Relaxed structures: Fe2Ni2AuCu

The amount of Zn in Fe2Ni2AuCu was varied, by putting it in place of one Au atom in cells of 36 and 24 atoms. In each cell the atoms and the lattice relaxed.

Zn substituting for Au in Fe2Ni2AuCu (Pm), 16.7% Zn, spin-polarized, relaxed in PBE:
36
Lattice="-4.4299 0 -6.391 4.5014 0 -6.44 0 -7.8895 0" pbc="T T T"
Fe 0.032 -5.265 -10.61
Fe 0.032 -2.625 -10.61
Fe 0.032 0 -10.613
Ni 0.778 -6.592 -8.644
Ni -1.416 -5.264 -8.613
Ni 0.776 -3.945 -8.65
Ni -1.416 -2.626 -8.613
Ni 0.778 -1.298 -8.644
Ni -1.415 0 -8.609
Zn 1.527 0 -6.469
Cu -0.682 -6.61 -6.425
Cu 3.732 -6.609 -6.443
Au -2.941 -5.261 -6.412
Au 1.524 -5.314 -6.437
Cu -0.692 -3.945 -6.43
Cu 3.74 -3.945 -6.445
Au -2.941 -2.628 -6.412
Au 1.524 -2.576 -6.437
Cu -0.682 -1.279 -6.425
Cu 3.732 -1.28 -6.443
Au -2.941 0 -6.412
Fe 2.264 -6.597 -4.188
Fe 0.003 -5.261 -4.204
Fe 2.272 -3.945 -4.186
Fe 0.003 -2.629 -4.204
Fe 2.264 -1.293 -4.188
Fe 0.021 0 -4.216
Fe -2.186 -6.578 -4.144
Fe -2.188 -3.945 -4.146
Fe -2.186 -1.311 -4.144
Ni 0.735 -6.578 -2.248
Ni -1.455 -5.266 -2.189
Ni 0.737 -3.945 -2.249
Ni -1.455 -2.624 -2.189
Ni 0.735 -1.311 -2.248
Ni -1.464 0 -2.17

Zn substituting for Au in Fe2Ni2AuCu (Pm), 25% Zn, spin-polarized, relaxed in PBE:
24
Lattice="-4.4683 5.2285 0.0246 -4.4683 -5.2285 0.0246 4.4322 0 6.3871" pbc="T T T"
Fe -4.504 -2.619 2.237
Fe -4.49 0 2.226
Fe -0.038 0 2.213
Fe -4.504 2.619 2.237
Fe -2.227 -3.916 2.261
Fe -2.238 -1.283 2.256
Fe -2.238 1.283 2.256
Fe -2.227 3.916 2.261
Ni -1.489 -2.613 4.221
Ni -3.768 -1.312 4.198
Ni 0.706 -1.291 4.18
Ni -1.488 0 4.226
Ni -3.768 1.312 4.198
Ni 0.706 1.291 4.18
Ni -1.489 2.613 4.221
Ni -5.969 0 4.265
Cu -0.79 -3.946 6.405
Au 1.456 -2.544 6.392
Cu -0.768 -1.281 6.404
Au -3.015 0 6.415
Zn 1.457 0 6.357
Cu -0.768 1.281 6.404
Au 1.456 2.544 6.392
Cu -0.79 3.946 6.405
